Computed properties of Fe8Pt4NiPd (Amm2)

Fe8Pt4NiPd was modelled from Fe4Co2Ni (Imm2; itself made from Fe by substitution) by replacing Co by Pt, then replacing 50% of the Ni by Pd in an ordered pattern.

Structure relaxed by PBEsol in our DFT code. Also run on that structure: r2SCAN (VASP). Relaxed separately: the machine-learned potential SevenNet-l3i5.

Computing times, on virtual CPUs of a shared AMD EPYC server
Method | k-points | One run
PBEsol (our DFT code) | 8×8×8 | 3.9 min on 4 CPUs
r2SCAN (VASP) | 8×8×8 | not given
r2SCAN-L (VASP) | 8×8×8 | not given
SevenNet-l3i5 | n/a | under 1 s on 1 CPU
One run is the wall time to compute the 14-atom cell from scratch, at fixed geometry with those k-points, plus any analysis of its bands, orbitals and charges, which differs between methods.

Bulk Fe8Pt4NiPd was computed with parallel spins. At its relaxed geometry under PBEsol, the lower of two antiparallel starts ends within 15 meV per magnetic atom, so the true order is left open. The k-mesh alone can make changes of about 3% in the density of states, so its trend here is hardly resolved.

Orthorhombic, Amm2 (No. 38), with a = 3.923 Å, b = 3.924 Å, c = 22.875 Å
Fe 2a (0, 0, 0.2746), 2b (1/2, 0, 0.7746), 2b (1/2, 0, 0.2114), 2a (0, 0, 0.7118), 2a (0, 0, 0.1498), 2b (1/2, 0, 0.6498), 2b (1/2, 0, 0.0859), 2a (0, 0, 0.5859)
Pt 2a (0, 0, 0.0125), 2b (1/2, 0, 0.5124), 2a (0, 0, 0.4241), 2b (1/2, 0, 0.9242)
Pd 2b (1/2, 0, 0.3423)
Ni 2a (0, 0, 0.8407)

Property | PBEsol | SevenNet-l3i5 | r2SCAN
Formation energy (eV/atom) | −0.017 | −0.076 | n/a
Spin moment per atom (μB) | 1.58 | n/a | 1.74
Volume per atom (Å³) | 12.58 | 12.10 | n/a
Bulk modulus (GPa) | n/a | 236 | n/a

It has no band gap in PBEsol, and the states at the Fermi level are mainly Fe d and Pt d.

At 0 K, SevenNet-l3i5 finds no imaginary vibration in a supercell of 56 atoms. Its PBEsol energy of mixing from Fe4Pt2Ni and Fe4Pt2Pd in the I4mm structure is +14 meV/atom.